Trigonal Mg2YPO6 from first principles

Mg2YPO6 was derived from Mg2YBiO6 (R3) by replacing Bi by P.

How was it computed?
HSE06: hybrid DFT (VASP), gave the structure
r2SCAN: meta-GGA DFT (VASP), relaxed for itself
RPA@r2SCAN: random-phase approximation (VASP), at the HSE06 geometry

Computing times, on virtual CPUs of a shared Intel Xeon server
Method | k-points | One run
HSE06 (VASP) | 3×3×3 | not given
r2SCAN (VASP) | 5×5×5 | not given
rSCAN (VASP) | 5×5×5 | not given
TASK (GPAW) | 5×5×5 | 4.3 min on 2 CPUs
DD-r2SCANH (VASP) | 3×3×3 | not given
RPA@r2SCAN (VASP) | n/a | not given
HSE06+BSE (VASP) | 6×6×6 | not given
One run is the wall time to compute the 10-atom cell from scratch, at fixed geometry with those k-points, plus any analysis of its bands, orbitals and charges, which differs between methods. One run of DD-r2SCANH (VASP) leaves out the run for its permittivity. Semilocal runs correct the energies, forces and stresses of HSE06 (VASP) for a coarse k-mesh, and a single run's time leaves them out. The time of a method with +BSE in its name includes its semilocal bands and screening, but not the run whose gap it borrows. The RPA's time for a cell covers about twenty starts of its program, on the primitive cell and several k-meshes, which count as one run.

The formation energy's elemental references include orthorhombic P. The RPA's numerical error is about 5 meV per atom in a crystal with a clear gap and 15 in one without, or at times three times that, so it doesn't resolve smaller differences. The HSE06 k-mesh is coarse, which can put its gap about 0.05 eV off.

Where are the atoms?
The crystal is trigonal (R3). Its primitive cell in JSON:
{"lattice_angstrom": [[2.5386, 1.4657, 4.5555], [-2.5386, 1.4657, 4.5555], [0.0, -2.9313, 4.5555]], "species": ["O", "O", "O", "O", "O", "O", "Mg", "Mg", "Y", "P"], "fractional": [[0.4318, 0.7509, 0.179], [0.7509, 0.179, 0.4318], [0.179, 0.4318, 0.7509], [0.5922, 0.3382, 0.8715], [0.3382, 0.8715, 0.5922], [0.8715, 0.5922, 0.3382], [0.7283, 0.7283, 0.7283], [0.215, 0.215, 0.215], [0.0037, 0.0037, 0.0037], [0.5205, 0.5205, 0.5205]]}

What does the calculation predict?
Method | Band gap (eV) | Formation energy (eV/atom) | Volume per atom (Å³) | Harmonic-mean electron mass (m_e)
HSE06 | 6.67 | −2.752 | 10.17 | 1.183
r2SCAN | 5.42 | −2.876 | 10.22 | 1.256
RPA@r2SCAN | n/a | −2.857 | n/a | n/a

In HSE06 the gap is indirect. Excitons were added by the Bethe-Salpeter equation (HSE06+BSE, in VASP), on r2SCAN bands moved rigidly to the gap of HSE06. In tests, such excitons' binding energies lay 10 to 90% above those of published calculations. The ions are held still. In a polar crystal their screening weakens the real binding, at times severalfold if it is well under 1 eV. The equation's k-mesh and limited bands can put its refractive index 5% off, or 10% near the absorption edge. HSE06's gap is often 1 to 3 eV too narrow in a wide-gap crystal, and about 1 eV in a thin film, which puts the excitons too low by as much, and an index up to 15% too high. In HSE06+BSE, the lowest direct exciton's binding energy is 1.21 eV, the lowest bright exciton's energy is 6.12 eV and the mean refractive index at 589 nm is 1.86. The binding energy counts from the smallest direct gap, and that exciton is dark or weak.

What is known of its stability?
At 0 K, the machine-learned potential SevenNet-l3i5 finds no imaginary vibration in a supercell of 80 atoms.